Crystal record: Zr3Ta2Al (Cmmm)

Zr3Ta2Al was built from Ta5Al (Cmmm) by replacing 60% of the Ta by Zr in an ordered pattern.

r2SCAN: meta-GGA DFT (our DFT code), gave the structure
HSE06: hybrid DFT (our DFT code), relaxed for itself
PBEsol: plane-wave DFT (our DFT code), relaxed for itself
PET-MAD-S 1.6: machine-learned potential, relaxed for itself

Computing times, on virtual CPUs of a shared AMD EPYC server
Method | k-points | One run
r2SCAN (our DFT code) | 8×8×10 | 70 s on 1 CPU
r2SCAN (VASP) | 8×8×10 | not given
PBEsol (our DFT code) | 8×8×10 | 45 s on 1 CPU
r2SCAN+rVV10 (our DFT code) | 8×8×10 | 44 s on 1 CPU
MS-PBEl (VASP) | 8×8×10 | not given
HSE06 (our DFT code) | 7×7×8 | 44 s on 6 CPUs
PET-MAD-S 1.6 | n/a | under 1 s on 1 CPU
One run is the wall time to compute the 6-atom cell from scratch, at fixed geometry with those k-points, plus any analysis of its bands, orbitals and charges, which differs between methods.

A machine-learned potential finds that this structure, once disturbed, distorts and gains at least 11 meV per atom. HSE06 tends to make a metal's bands too wide and its moments too large, so a GGA is often nearer to measurement. The density of states is a broadened average over interpolated bands, and can be 20% or more from the value at the Fermi level itself.

{"space_group": "Cmmm (No. 65)", "abc_angstrom": [4.438, 13.848, 3.948], "angles": [90, 90, 90], "sites": [["Al", "2c", 0, 0.5, 0.5], ["Zr", "2a", 0, 0, 0], ["Zr", "4i", 0, 0.3381, 0], ["Ta", "4j", 0, 0.1745, 0.5]]}

Formation energy (eV/atom): r2SCAN gives −0.041, HSE06 gives −0.049, PBEsol gives −0.040, PET-MAD-S 1.6 gives −0.054
Volume per atom (Å³): r2SCAN gives 20.22, HSE06 gives 20.29, PBEsol gives 19.55, PET-MAD-S 1.6 gives 20.05
Bulk modulus (GPa): PET-MAD-S 1.6 gives 103
Density of states within 0.4 eV of E_F (states/eV per atom): r2SCAN gives 1.03, HSE06 gives 0.77, PBEsol gives 1.17

It has no band gap in r2SCAN, and the states at the Fermi level are mainly Zr d and Ta d. It has none in HSE06 either. The force field EAM has no result, as it relaxes the crystal to another structure.

At 0 K, r2SCAN finds it unstable, with imaginary vibration at the zone centre (down to 45i cm⁻¹).